Relaxed structures: Cd7Sn

In Cd7Sn, every Sn atom was replaced by Al, Ge or Pb. Each began in the structure of Cd7Sn, and the atoms and the lattice relaxed within its symmetry.

Cd7Sn (P4/mmm), relaxed in PBE (SIESTA):
{"group": "P4/mmm", "cell": {"a": 4.498, "c": 8.985}, "sites": [["Cd", "1a", 0, 0, 0], ["Cd", "1c", 0.5, 0.5, 0], ["Cd", "1d", 0.5, 0.5, 0.5], ["Cd", "4i", 0, 0.5, 0.2411], ["Sn", "1b", 0, 0, 0.5]]}

Cd7Al (P4/mmm), unstable to distortion according to a learned potential, relaxed in PBEsol (VASP):
{"group": "P4/mmm", "cell": {"a": 4.353, "c": 8.718}, "sites": [["Al", "1b", 0, 0, 0.5], ["Cd", "1a", 0, 0, 0], ["Cd", "1c", 0.5, 0.5, 0], ["Cd", "1d", 0.5, 0.5, 0.5], ["Cd", "4i", 0, 0.5, 0.2547]]}

Cd7Al (P4/mmm), unstable to distortion according to a learned potential, relaxed in PBE (SIESTA):
{"group": "P4/mmm", "cell": {"a": 4.41, "c": 8.847}, "sites": [["Al", "1b", 0, 0, 0.5], ["Cd", "1a", 0, 0, 0], ["Cd", "1c", 0.5, 0.5, 0], ["Cd", "1d", 0.5, 0.5, 0.5], ["Cd", "4i", 0, 0.5, 0.2548]]}

Cd7Ge (P4/mmm), relaxed in PBEsol (VASP):
{"group": "P4/mmm", "cell": {"a": 4.357, "c": 8.794}, "sites": [["Cd", "1a", 0, 0, 0], ["Cd", "1c", 0.5, 0.5, 0], ["Cd", "1d", 0.5, 0.5, 0.5], ["Cd", "4i", 0, 0.5, 0.2507], ["Ge", "1b", 0, 0, 0.5]]}

Cd7Ge (P4/mmm), relaxed in PBE (SIESTA):
{"group": "P4/mmm", "cell": {"a": 4.425, "c": 8.903}, "sites": [["Cd", "1a", 0, 0, 0], ["Cd", "1c", 0.5, 0.5, 0], ["Cd", "1d", 0.5, 0.5, 0.5], ["Cd", "4i", 0, 0.5, 0.2506], ["Ge", "1b", 0, 0, 0.5]]}

Cd7Pb (P4/mmm), unstable to distortion according to a learned potential, relaxed in PBEsol (VASP):
{"group": "P4/mmm", "cell": {"a": 4.477, "c": 8.943}, "sites": [["Cd", "1a", 0, 0, 0], ["Cd", "1c", 0.5, 0.5, 0], ["Cd", "1d", 0.5, 0.5, 0.5], ["Cd", "4i", 0, 0.5, 0.2349], ["Pb", "1b", 0, 0, 0.5]]}

Cd7Pb (P4/mmm), unstable to distortion according to a learned potential, relaxed in PBE (SIESTA):
{"group": "P4/mmm", "cell": {"a": 4.533, "c": 9.017}, "sites": [["Cd", "1a", 0, 0, 0], ["Cd", "1c", 0.5, 0.5, 0], ["Cd", "1d", 0.5, 0.5, 0.5], ["Cd", "4i", 0, 0.5, 0.2368], ["Pb", "1b", 0, 0, 0.5]]}

Cd7Ge (P4/mmm), held on the lattice of Cd7Sn, relaxed in r2SCAN (VASP):
{"group": "P4/mmm", "cell": {"a": 4.478, "c": 9.008}, "sites": [["Cd", "1a", 0, 0, 0], ["Cd", "1c", 0.5, 0.5, 0], ["Cd", "1d", 0.5, 0.5, 0.5], ["Cd", "4i", 0, 0.5, 0.2519], ["Ge", "1b", 0, 0, 0.5]]}

Cd7Ge (P4/mmm), held on the lattice of Cd7Sn, relaxed in PBEsol (VASP):
{"group": "P4/mmm", "cell": {"a": 4.433, "c": 8.893}, "sites": [["Cd", "1a", 0, 0, 0], ["Cd", "1c", 0.5, 0.5, 0], ["Cd", "1d", 0.5, 0.5, 0.5], ["Cd", "4i", 0, 0.5, 0.2514], ["Ge", "1b", 0, 0, 0.5]]}

Cd7Ge (P4/mmm), held on the lattice of Cd7Sn, relaxed in PBE (SIESTA):
{"group": "P4/mmm", "cell": {"a": 4.497, "c": 8.983}, "sites": [["Cd", "1a", 0, 0, 0], ["Cd", "1c", 0.5, 0.5, 0], ["Cd", "1d", 0.5, 0.5, 0.5], ["Cd", "4i", 0, 0.5, 0.2506], ["Ge", "1b", 0, 0, 0.5]]}
